Relaxed structures: WO3

In WO3, one W atom in 8 was replaced by Ti, V or Hf. All runs used one cell of 32 atoms, in which the atoms and the lattice relaxed.

WO3 (Pbcn), relaxed in PBEsol:
{"group": "Pbcn", "cell": {"a": 7.599, "b": 7.677, "c": 7.508}, "sites": [["O", "8d", 0.0046, 0.2556, 0.4695], ["O", "8d", 0.2185, 0.2519, 0.7464], ["O", "8d", 0.2476, 0.0051, 0.9987], ["W", "8d", 0.2269, 0.2739, 0.9879]]}

Ti substituting for W in WO3 (Pbcn), 1 in 8, spin-polarized, relaxed in PBEsol:
32
Lattice="0.0068 0.004 7.6617 7.6184 -0.0013 0.0067 -0.0014 7.6031 0.004" pbc="T T T"
O 1.814 0.047 0.031
O 0.052 2.025 0.028
O 2.045 3.869 0.047
O 3.79 5.822 0.026
O 3.881 1.819 0.051
O 5.616 3.779 0.056
W 2.083 2.051 0.173
O 5.751 1.838 1.904
O 1.873 5.731 1.901
O 5.728 5.742 1.895
O 1.925 1.922 1.958
W 5.67 1.788 3.713
W 5.613 5.601 3.677
W 1.794 5.683 3.71
O 5.729 3.791 3.785
O 3.803 5.697 3.808
O 3.859 1.929 3.885
O 7.593 1.917 3.908
O 1.916 3.854 3.892
O 7.589 5.72 3.862
O 1.935 7.581 3.9
O 5.719 7.57 3.892
Ti 1.846 1.871 4.035
O 5.679 5.64 5.734
O 5.767 1.941 5.753
O 1.919 5.751 5.751
O 1.911 1.905 5.866
W 5.896 1.777 7.542
W 5.568 5.573 7.519
W 1.763 5.85 7.542
O 7.602 5.623 7.647
O 5.86 7.581 7.618

V substituting for W in WO3 (Pbcn), 1 in 8, spin-polarized, relaxed in PBEsol:
32
Lattice="-0.0069 -0.0081 7.473 7.6206 0.0145 -0.0069 0.0145 7.6175 -0.008" pbc="T T T"
W 5.563 1.72 0
O 7.569 2.053 0.012
O 2.021 3.865 0.022
W 5.911 5.524 0.072
O 3.865 5.856 0.212
O 5.843 7.586 0.2
O 1.939 1.875 1.869
O 5.674 2.117 1.86
O 5.937 5.503 1.889
O 1.704 5.742 1.855
O 5.699 0.043 3.533
O 3.781 5.724 3.53
V 2.137 1.675 3.586
O 1.938 0.001 3.733
O 0.034 1.92 3.713
O 3.808 1.875 3.735
W 5.902 2.081 3.733
O 1.886 3.773 3.715
W 1.743 5.528 3.719
W 5.547 5.895 3.814
O 5.719 3.862 3.944
O 7.584 5.731 3.938
O 5.715 1.7 5.599
O 1.868 1.939 5.57
O 2.126 5.723 5.596
O 5.507 5.939 5.631
O 5.595 3.776 7.267
O 0.042 5.58 7.261
W 1.743 2.071 7.351
O 1.786 0.04 7.458
O 3.76 1.767 7.458
W 2.091 5.88 7.46

Hf substituting for W in WO3 (Pbcn), 1 in 8, spin-polarized, relaxed in PBEsol:
32
Lattice="-0.0062 -0.0062 7.6982 7.6978 0.0064 -0.0062 0.0064 7.6982 -0.0061" pbc="T T T"
O 5.805 0.024 0.005
W 2.097 1.725 0.021
O 3.903 1.869 0.025
O 5.797 3.882 0.019
O 1.96 7.622 -0.004
O 0.01 1.908 0.058
W 5.923 2.093 0.175
O 1.859 1.967 1.834
O 1.87 5.743 1.867
O 5.749 5.797 1.887
O 5.777 1.972 1.96
W 1.725 5.748 3.673
W 5.595 5.924 3.676
O 7.561 1.839 3.802
O 3.935 1.856 3.804
O 3.809 5.781 3.799
O 7.622 5.772 3.809
O 5.712 0.01 3.86
Hf 1.897 1.898 3.871
O 1.968 3.935 3.912
O 5.741 3.903 3.901
O 1.964 7.562 3.932
W 5.748 2.096 4.045
O 5.765 5.806 5.745
O 5.767 1.954 5.846
O 1.908 5.711 5.759
O 1.83 1.959 5.905
W 2.087 5.589 7.543
W 5.931 5.931 7.53
O 1.965 3.803 7.688
O 3.876 5.744 7.669
O 0.018 5.759 7.663
